Relaxed structures: NaLi2CrO4

Hydrostatic pressure was applied to NaLi2CrO4. The atoms and the lattice relaxed at each pressure.

NaLi2CrO4 (I-42m), spin-polarized, relaxed in PBEsol (VASP):
{"group": "I-42m", "cell": {"a": 5.008, "c": 7.082}, "sites": [["Cr", "2b", 0, 0, 0.5], ["Li", "4d", 0, 0.5, 0.25], ["Na", "2a", 0, 0, 0], ["O", "8i", 0.198, 0.198, 0.6365]]}

NaLi2CrO4 (I-42m), at 2.5 GPa, spin-polarized, relaxed in r2SCAN (VASP):
{"group": "I-42m", "cell": {"a": 4.98, "c": 6.867}, "sites": [["Cr", "2b", 0, 0, 0.5], ["Li", "4d", 0, 0.5, 0.25], ["Na", "2a", 0, 0, 0], ["O", "8i", 0.1989, 0.1989, 0.6429]]}

NaLi2CrO4 (I-42m), at 2.5 GPa, spin-polarized, relaxed in PBEsol (VASP):
{"group": "I-42m", "cell": {"a": 5.015, "c": 6.727}, "sites": [["Cr", "2b", 0, 0, 0.5], ["Li", "4d", 0, 0.5, 0.25], ["Na", "2a", 0, 0, 0], ["O", "8i", 0.1982, 0.1982, 0.642]]}

NaLi2CrO4 (I-42m), at 5 GPa, spin-polarized, relaxed in r2SCAN (VASP):
{"group": "I-42m", "cell": {"a": 4.988, "c": 6.575}, "sites": [["Cr", "2b", 0, 0, 0.5], ["Li", "4d", 0, 0.5, 0.25], ["Na", "2a", 0, 0, 0], ["O", "8i", 0.1991, 0.1991, 0.6477]]}

NaLi2CrO4 (I-42m), at 5 GPa, spin-polarized, relaxed in PBEsol (VASP):
{"group": "I-42m", "cell": {"a": 5.007, "c": 6.497}, "sites": [["Cr", "2b", 0, 0, 0.5], ["Li", "4d", 0, 0.5, 0.25], ["Na", "2a", 0, 0, 0], ["O", "8i", 0.1988, 0.1988, 0.6458]]}

NaLi2CrO4 (I-42m), at 7.5 GPa, spin-polarized, relaxed in r2SCAN (VASP):
{"group": "I-42m", "cell": {"a": 4.98, "c": 6.388}, "sites": [["Cr", "2b", 0, 0, 0.5], ["Li", "4d", 0, 0.5, 0.25], ["Na", "2a", 0, 0, 0], ["O", "8i", 0.1997, 0.1997, 0.6509]]}

NaLi2CrO4 (I-42m), at 7.5 GPa, spin-polarized, relaxed in PBEsol (VASP):
{"group": "I-42m", "cell": {"a": 4.991, "c": 6.329}, "sites": [["Cr", "2b", 0, 0, 0.5], ["Li", "4d", 0, 0.5, 0.25], ["Na", "2a", 0, 0, 0], ["O", "8i", 0.1995, 0.1995, 0.6486]]}

NaLi2CrO4 (I-42m), at 10 GPa, spin-polarized, relaxed in r2SCAN (VASP):
{"group": "I-42m", "cell": {"a": 4.971, "c": 6.236}, "sites": [["Cr", "2b", 0, 0, 0.5], ["Li", "4d", 0, 0.5, 0.25], ["Na", "2a", 0, 0, 0], ["O", "8i", 0.2004, 0.2004, 0.6534]]}

NaLi2CrO4 (I-42m), at 10 GPa, spin-polarized, relaxed in PBEsol (VASP):
{"group": "I-42m", "cell": {"a": 4.974, "c": 6.199}, "sites": [["Cr", "2b", 0, 0, 0.5], ["Li", "4d", 0, 0.5, 0.25], ["Na", "2a", 0, 0, 0], ["O", "8i", 0.2004, 0.2004, 0.6508]]}
